Relaxed structures: BaCaTi2O6

In BaCaTi2O6, every Ti atom was replaced by Zr, Sn or Hf. Each began in the structure of BaCaTi2O6, and the atoms and the lattice relaxed within its symmetry.

BaCaSn2O6 (P4/mmm), unstable to distortion according to a learned potential, relaxed in LDA (GPAW):
{"group": "P4/mmm", "cell": {"a": 4.026, "c": 8.039}, "sites": [["Ba", "1a", 0, 0, 0], ["Ca", "1b", 0, 0, 0.5], ["O", "1c", 0.5, 0.5, 0], ["O", "1d", 0.5, 0.5, 0.5], ["O", "4i", 0, 0.5, 0.2614], ["Sn", "2h", 0.5, 0.5, 0.2547]]}

BaCaHf2O6 (P4/mmm), unstable to distortion according to a learned potential, relaxed in LDA (GPAW):
{"group": "P4/mmm", "cell": {"a": 4.082, "c": 8.16}, "sites": [["Ba", "1a", 0, 0, 0], ["Ca", "1b", 0, 0, 0.5], ["Hf", "2h", 0.5, 0.5, 0.255], ["O", "1c", 0.5, 0.5, 0], ["O", "1d", 0.5, 0.5, 0.5], ["O", "4i", 0, 0.5, 0.2602]]}

BaCaHf2O6 (P4/mmm), held on the lattice of BaCaTi2O6, relaxed in LDA (GPAW):
{"group": "P4/mmm", "cell": {"a": 3.882, "c": 7.743}, "sites": [["Ba", "1a", 0, 0, 0], ["Ca", "1b", 0, 0, 0.5], ["Hf", "2h", 0.5, 0.5, 0.2542], ["O", "1c", 0.5, 0.5, 0], ["O", "1d", 0.5, 0.5, 0.5], ["O", "4i", 0, 0.5, 0.2654]]}
